Relaxed structures: Co3Ni4Cu3

The amount of Fe in Co3Ni4Cu3 was varied, by putting it in place of one Co atom (next to 6 Co and 6 Ni) in cells of 30 and 20 atoms. In each cell the atoms and the lattice relaxed.

Fe substituting for Co (next to 6 Co and 6 Ni) in Co3Ni4Cu3 (P3m1), 11.1% Fe, spin-polarized, relaxed in PBEsol:
{"group": "P31m", "cell": {"a": 4.275, "c": 20.24}, "sites": [["Co", "1a", 0, 0, 0.4563], ["Co", "2b", "1/3", "2/3", 0.4563], ["Co", "2b", "1/3", "2/3", 0.8478], ["Co", "3c", 0, 0.6669, 0.5514], ["Cu", "1a", 0, 0, 0.0475], ["Cu", "1a", 0, 0, 0.2498], ["Cu", "2b", "1/3", "2/3", 0.0478], ["Cu", "2b", "1/3", "2/3", 0.2497], ["Cu", "3c", 0, 0.6666, 0.3532], ["Fe", "1a", 0, 0, 0.8478], ["Ni", "1a", 0, 0, 0.65], ["Ni", "2b", "1/3", "2/3", 0.6497], ["Ni", "3c", 0, 0.6653, 0.7499], ["Ni", "3c", 0, 0.6654, 0.9453], ["Ni", "3c", 0, 0.6669, 0.1488]]}

Fe substituting for Co (next to 6 Co and 6 Ni) in Co3Ni4Cu3 (P3m1), 16.7% Fe, spin-polarized, relaxed in PBEsol:
20
Lattice="2.4687 0 0 -1.2343 2.1379 0 0 0 40.5026" pbc="T T T"
Ni 1.234 0.713 1.09
Fe 0 0 3.081
Ni 1.234 0.713 5.085
Ni 0 0 7.113
Co 1.234 0.713 9.101
Co 0 0 11.027
Cu 1.234 0.713 13.115
Cu 0 0 15.212
Ni 1.234 0.713 17.254
Cu 0 0 19.301
Ni 1.234 0.713 21.372
Co 0 0 23.335
Ni 1.234 0.713 25.304
Ni 0 0 27.328
Co 1.234 0.713 29.318
Co 0 0 31.244
Cu 1.234 0.713 33.331
Cu 0 0 35.428
Ni 1.234 0.713 37.471
Cu 0 0 39.516
